Relaxed structures: CsRbAu2Se2

Films of CsRbAu2Se2 with (010) faces were cut to different thicknesses. Each has the bulk's composition, and bare surfaces. Indices refer to the conventional cell of the ordered crystal (Amm2). The in-plane lattice was held at the bulk's, and all atoms relaxed.

The (010) surface of CsRbAu2Se2 (Amm2), 3.6 Å film, relaxed in PBE (VASP):
6
Lattice="8.678 0 0 0 7.2782 0 0 0 13" pbc="T T F"
Se 2.709 0 6.5
Rb 7.174 0 6.5
Au 4.368 1.831 6.5
Cs 1.361 3.639 6.5
Se 6.053 3.639 6.5
Au 4.368 5.447 6.5

The (010) surface of CsRbAu2Se2 (Amm2), 7.2 Å film, relaxed in PBE (VASP):
12
Lattice="8.678 0 0 0 7.2782 0 0 0 16.584" pbc="T T F"
Se 2.73 0 6.18
Au 4.369 1.819 6.446
Cs 1.222 3.639 6.366
Au 4.369 5.459 6.446
Se 6.008 3.639 6.638
Rb 7.336 0 7.015
Rb 2.997 0 9.569
Se 1.669 3.639 9.946
Au 0.03 1.819 10.138
Au 0.03 5.459 10.138
Cs 5.561 3.639 10.218
Se 7.069 0 10.404

The (010) surface of CsRbAu2Se2 (Amm2), 10.8 Å film, relaxed in PBE (VASP):
18
Lattice="8.678 0 0 0 7.2782 0 0 0 20.168" pbc="T T F"
Se 6.041 3.639 6.403
Au 4.384 1.824 6.511
Cs 1.262 3.639 6.485
Au 4.384 5.454 6.511
Se 2.734 0 6.593
Rb 7.337 0 6.712
Rb 3.094 0 10.084
Se 7.017 0 10.084
Au 8.662 1.82 10.084
Se 1.622 3.639 10.084
Cs 5.44 3.639 10.084
Au 8.662 5.459 10.084
Rb 7.337 0 13.456
Se 2.734 0 13.575
Au 4.384 1.824 13.657
Cs 1.262 3.639 13.683
Au 4.384 5.454 13.657
Se 6.041 3.639 13.765

The (010) surface of CsRbAu2Se2 (Amm2), 14.3 Å film, relaxed in PBE (VASP):
24
Lattice="8.678 0 0 0 7.2782 0 0 0 23.752" pbc="T T F"
Cs 1.288 3.639 6.238
Se 2.763 0 6.384
Au 4.416 1.822 6.473
Se 6.072 3.639 6.512
Au 4.416 5.456 6.473
Rb 7.361 0 7.016
Rb 3.067 0 9.841
Se 1.591 3.639 9.847
Au 8.653 1.818 10.122
Au 8.653 5.46 10.122
Cs 5.434 3.639 10.156
Se 7.032 0 10.428
Se 2.693 0 13.324
Au 4.314 1.818 13.63
Cs 1.095 3.639 13.596
Au 4.314 5.46 13.63
Rb 7.406 0 13.911
Se 5.93 3.639 13.905
Rb 3.022 0 16.736
Se 1.733 3.639 17.24
Au 0.077 1.822 17.279
Au 0.077 5.456 17.279
Se 7.102 0 17.368
Cs 5.627 3.639 17.514
